Relaxed structures: ScMnRuSi2

Films of ScMnRuSi2 with (100) faces were cut to different thicknesses. Each has the bulk's composition, and bare surfaces. The in-plane lattice was held at the bulk's, and all atoms relaxed.

The (100) surface of ScMnRuSi2 (I-4m2), 3.9 Å film, spin-polarized, relaxed in r2SCAN:
10
Lattice="3.8794 0 0 0 10.1805 0 0 0 14.9291" pbc="T T F"
Si 1.94 9.156 5.906
Mn 0 7.603 5.986
Si 1.94 1.416 6.427
Ru 0 2.399 7.216
Sc 1.94 4.876 7.265
Ru 1.94 7.489 7.714
Sc 0 9.966 7.664
Si 0 6.507 8.502
Mn 1.94 2.513 8.943
Si 0 4.066 9.023

The (100) surface of ScMnRuSi2 (I-4m2), 3.9 Å film, spin-polarized, relaxed in PBEsol:
10
Lattice="3.8581 0 0 0 10.0347 0 0 0 14.9291" pbc="T T F"
Si 1.929 8.855 6.118
Si 1.929 1.29 6.189
Mn 0 7.484 6.487
Ru 0 2.469 6.795
Sc 1.929 4.989 7.253
Sc 0 10.006 7.676
Ru 1.929 7.486 8.134
Mn 1.929 2.467 8.442
Si 0 6.307 8.74
Si 0 3.838 8.811

The (100) surface of ScMnRuSi2 (I-4m2), 5.8 Å film, spin-polarized, relaxed in r2SCAN:
15
Lattice="3.8794 0 0 0 10.1805 0 0 0 16.8582" pbc="T T F"
Si 1.94 1.261 6.317
Ru 0 2.576 6.526
Mn 0 7.683 6.504
Si 1.94 9.087 6.53
Sc 1.94 4.895 6.741
Sc 0 0.09 8.429
Mn 1.94 2.479 8.429
Si 0 3.867 8.429
Si 0 6.209 8.429
Ru 1.94 7.613 8.429
Sc 1.94 4.895 10.118
Ru 0 2.576 10.332
Si 1.94 9.087 10.328
Mn 0 7.683 10.354
Si 1.94 1.261 10.541

The (100) surface of ScMnRuSi2 (I-4m2), 5.8 Å film, spin-polarized, relaxed in PBEsol:
15
Lattice="3.8581 0 0 0 10.0347 0 0 0 16.8582" pbc="T T F"
Si 1.929 1.265 6.398
Ru 0 2.561 6.501
Si 1.929 8.942 6.542
Mn 0 7.594 6.583
Sc 1.929 4.806 6.757
Sc 0 0.098 8.429
Mn 1.929 2.487 8.429
Si 0 3.76 8.429
Si 0 6.097 8.429
Ru 1.929 7.465 8.429
Sc 1.929 4.806 10.101
Mn 0 7.594 10.275
Si 1.929 8.942 10.316
Ru 0 2.561 10.357
Si 1.929 1.265 10.46

The (100) surface of ScMnRuSi2 (I-4m2), 7.7 Å film, spin-polarized, relaxed in r2SCAN:
20
Lattice="3.8794 0 0 0 10.1805 0 0 0 18.7874" pbc="T T F"
Si 1.94 1.311 6.348
Mn 0 7.699 6.417
Si 1.94 9.121 6.408
Ru 0 2.621 6.643
Sc 1.94 4.836 6.851
Sc 0 0.045 8.332
Ru 1.94 7.574 8.263
Si 0 6.219 8.397
Mn 1.94 2.514 8.479
Si 0 3.872 8.625
Si 1.94 8.962 10.162
Mn 0 7.605 10.308
Si 1.94 1.128 10.391
Ru 0 2.483 10.524
Sc 1.94 5.135 10.456
Sc 0 9.927 11.937
Ru 1.94 7.712 12.145
Mn 1.94 2.609 12.37
Si 0 4.031 12.379
Si 0 6.401 12.439

The (100) surface of ScMnRuSi2 (I-4m2), 7.7 Å film, spin-polarized, relaxed in PBEsol:
20
Lattice="3.8581 0 0 0 10.0347 0 0 0 18.7874" pbc="T T F"
Si 1.929 1.309 6.432
Si 1.929 8.965 6.404
Mn 0 7.579 6.472
Ru 0 2.617 6.635
Sc 1.929 4.758 6.868
Sc 0 0.039 8.348
Ru 1.929 7.456 8.26
Mn 1.929 2.504 8.479
Si 0 6.138 8.45
Si 0 3.791 8.638
Si 1.929 8.808 10.149
Si 1.929 1.12 10.337
Mn 0 7.522 10.308
Sc 1.929 5.056 10.439
Ru 0 2.439 10.527
Sc 0 9.776 11.92
Ru 1.929 7.634 12.153
Mn 1.929 2.562 12.315
Si 0 3.948 12.383
Si 0 6.327 12.355
